K2Cu2SeTe (P4mm)

K2Cu2SeTe was built from Na2Cu2SeTe (P4mm; itself made from NaCuTe by substitution) by replacing Na by K.

Method
The geometry is from r2SCAN (VASP, 520 eV cutoff) under symmetry constraints. Single-point runs followed with the hybrid HSE06 (VASP). Values from PBEsol (VASP) and the machine-learned potential PET-OMAD-S follow a separate relaxation.

Computing times, on virtual CPUs of a shared Intel Xeon server
Method | k-points | One run
r2SCAN (VASP) | 9×9×5 | not given
r2SCAN (GPAW) | 9×9×5 | 4.5 min on 4 CPUs
PBEsol (VASP) | 9×9×5 | not given
HSE06 (VASP) | 5×5×3 | not given
PET-OMAD-S | n/a | under 1 s on 1 CPU
One run is the wall time to compute the 6-atom cell from scratch, at fixed geometry with those k-points, plus any analysis of its bands, orbitals and charges, which differs between methods.

A machine-learned potential finds that this structure, once disturbed, distorts and gains at least 19 meV per atom. Spin-orbit coupling is left out of the properties listed below, though the crystal holds Te.

Structure
The crystal is tetragonal, P4mm (No. 99), with a = 4.447 Å, c = 7.588 Å. Its sites are K 1b (1/2, 1/2, 0.154), 1a (0, 0, 0.825); Cu 2c (0, 1/2, 0.508); Se 1b (1/2, 1/2, 0.691); Te 1a (0, 0, 0.315).

Properties
Band gap (eV): r2SCAN gives 0.93, HSE06 gives 1.52, PBEsol gives 0.42
Formation energy (eV/atom): r2SCAN gives −0.670, PBEsol gives −0.537, PET-OMAD-S gives −0.538
Volume per atom (Å³): r2SCAN gives 25.00, PBEsol gives 24.23, PET-OMAD-S gives 24.18
Harmonic-mean electron mass (m_e): r2SCAN gives 0.168, PBEsol gives 0.107
Highest TO phonon at Γ (cm⁻¹): PBEsol gives 163, PET-OMAD-S gives 162

In r2SCAN the gap is direct; the conduction edge is mainly Cu s, Se s and Te s.

Stability
At 0 K, PBEsol finds it unstable, with imaginary vibration at the zone centre (down to 25i cm⁻¹).